Computed properties of AgPt5 (C2/m)

AgPt5 was built from RhPt5 (C2/m) by replacing Rh by Ag.

We optimised the atoms and lattice with plane-wave r2SCAN in our DFT code, keeping the symmetry. For comparison we relaxed it with the hybrid HSE06 (our DFT code), PBEsol (our DFT code) and the machine-learned potential PET-OMat-S.

Computing times, on virtual CPUs of a shared AMD EPYC server
Method | k-points | One run
r2SCAN (our DFT code) | 14×7×14 | 1.9 min on 2 CPUs
PBEsol (our DFT code) | 14×7×14 | 1.9 min on 1 CPU
MS-B86bl (VASP) | 14×7×14 | not given
r2SCAN+SOC (our DFT code) | 14×7×14 | 97 s on 6 CPUs
HSE03 (our DFT code) | 11×6×11 | 45 s on 12 CPUs
HSE06 (our DFT code) | 11×6×11 | 64 s on 12 CPUs
PET-OMat-S | n/a | under 1 s on 1 CPU
One run is the wall time to compute the 6-atom cell from scratch, at fixed geometry with those k-points, plus any analysis of its bands, orbitals and charges, which differs between methods.

HSE06 tends to make a metal's bands too wide and its moments too large, so a GGA is often nearer to measurement. The density of states is a broadened average over interpolated bands, and can be 20% or more from the value at the Fermi level itself.

The crystal is monoclinic (C2/m). Its primitive cell in JSON:
{"lattice_angstrom": [[0.0, 2.7692, 0.0], [-1.2517, 0.0, 5.4434], [6.1666, -1.3846, 0.0473]], "species": ["Ag", "Pt", "Pt", "Pt", "Pt", "Pt"], "fractional": [[0.0, 0.0, 0.0], [0.0, 0.5, 0.0], [0.3359, 0.6635, 0.6717], [0.6641, 0.3365, 0.3283], [0.3291, 0.1682, 0.6582], [0.6709, 0.8318, 0.3418]]}

Property | r2SCAN | HSE06 | PBEsol | PET-OMat-S
Formation energy (eV/atom) | −0.008 | −0.012 | 0.005 | −0.004
Volume per atom (Å³) | 15.52 | 15.42 | 15.21 | 15.86
Bulk modulus (GPa) | n/a | 232 | 254 | 209
Density of states at E_F (states/eV per atom) | 1.16 | 0.79 | 1.23 | n/a
Shear modulus (GPa) | n/a | n/a | 72 | 53
Debye temperature from elasticity (K) | n/a | n/a | 259 | 224
Highest phonon at Γ (cm⁻¹) | 201 | 209 | 207 | 192

It has no band gap in r2SCAN, and the states at the Fermi level are mainly Pt d. It has none in HSE03 or HSE06 either.

At 0 K, r2SCAN finds no imaginary vibration at the zone centre.